Relaxed structures: Y2CSe

One point defect at a time was put into Y2CSe: C vacancy; Y vacancy. The perfect cell has 32 atoms. Its lattice was held, and the atoms relaxed.

A neutral C vacancy in Y2CSe (P63/mmc), 32-atom cell, relaxed in r2SCAN:
{"group": "P-3m1", "cell": {"a": 7.531, "c": 13.241}, "sites": [["C", "1b", 0, 0, 0.5], ["C", "3e", 0, 0.5, 0], ["C", "3f", 0, 0.5, 0.5], ["Se", "2d", "1/3", "2/3", 0.7489], ["Se", "6i", 0.165, 0.33, 0.248], ["Y", "2d", "1/3", "2/3", 0.1023], ["Y", "2d", "1/3", "2/3", 0.3994], ["Y", "6i", 0.166, 0.3321, 0.5993], ["Y", "6i", 0.1749, 0.3498, 0.8968]]}

A neutral C vacancy in Y2CSe (P63/mmc), 32-atom cell, relaxed in PBEsol:
{"group": "P-3m1", "cell": {"a": 7.44, "c": 13.127}, "sites": [["C", "1b", 0, 0, 0.5], ["C", "3e", 0, 0.5, 0], ["C", "3f", 0, 0.5, 0.5], ["Se", "2d", "1/3", "2/3", 0.7488], ["Se", "6i", 0.165, 0.3299, 0.2481], ["Y", "2d", "1/3", "2/3", 0.1029], ["Y", "2d", "1/3", "2/3", 0.3991], ["Y", "6i", 0.1661, 0.3322, 0.5997], ["Y", "6i", 0.1744, 0.3488, 0.8968]]}

A neutral Y vacancy in Y2CSe (P63/mmc), 32-atom cell, relaxed in r2SCAN:
{"group": "P3m1", "cell": {"a": 7.531, "c": 13.241}, "sites": [["C", "1b", "1/3", "2/3", 0.0015], ["C", "1b", "1/3", "2/3", 0.5032], ["C", "3d", 0.3337, 0.1668, 0.0012], ["C", "3d", 0.3597, 0.1798, 0.4927], ["Se", "1a", 0, 0, 0.2529], ["Se", "1c", "2/3", "1/3", 0.7513], ["Se", "3d", 0.0051, 0.5026, 0.2502], ["Se", "3d", 0.1662, 0.3324, 0.7517], ["Y", "1a", 0, 0, 0.8936], ["Y", "1c", "2/3", "1/3", 0.0996], ["Y", "1c", "2/3", "1/3", 0.3905], ["Y", "3d", 0.004, 0.502, 0.8975], ["Y", "3d", 0.1649, 0.3299, 0.4053], ["Y", "3d", 0.166, 0.332, 0.1002], ["Y", "3d", 0.5008, 0.0017, 0.6036]]}

A neutral Y vacancy in Y2CSe (P63/mmc), 32-atom cell, relaxed in PBEsol:
{"group": "P3m1", "cell": {"a": 7.44, "c": 13.127}, "sites": [["C", "1b", "1/3", "2/3", 0.0013], ["C", "1b", "1/3", "2/3", 0.5035], ["C", "3d", 0.3338, 0.1669, 0.0012], ["C", "3d", 0.3597, 0.1799, 0.4924], ["Se", "1a", 0, 0, 0.2525], ["Se", "1c", "2/3", "1/3", 0.7513], ["Se", "3d", 0.0062, 0.5031, 0.2503], ["Se", "3d", 0.1655, 0.3309, 0.7513], ["Y", "1a", 0, 0, 0.8946], ["Y", "1c", "2/3", "1/3", 0.1004], ["Y", "1c", "2/3", "1/3", 0.3908], ["Y", "3d", 0.0037, 0.5018, 0.8973], ["Y", "3d", 0.1645, 0.329, 0.4052], ["Y", "3d", 0.1661, 0.3323, 0.1007], ["Y", "3d", 0.501, 0.0021, 0.6033]]}
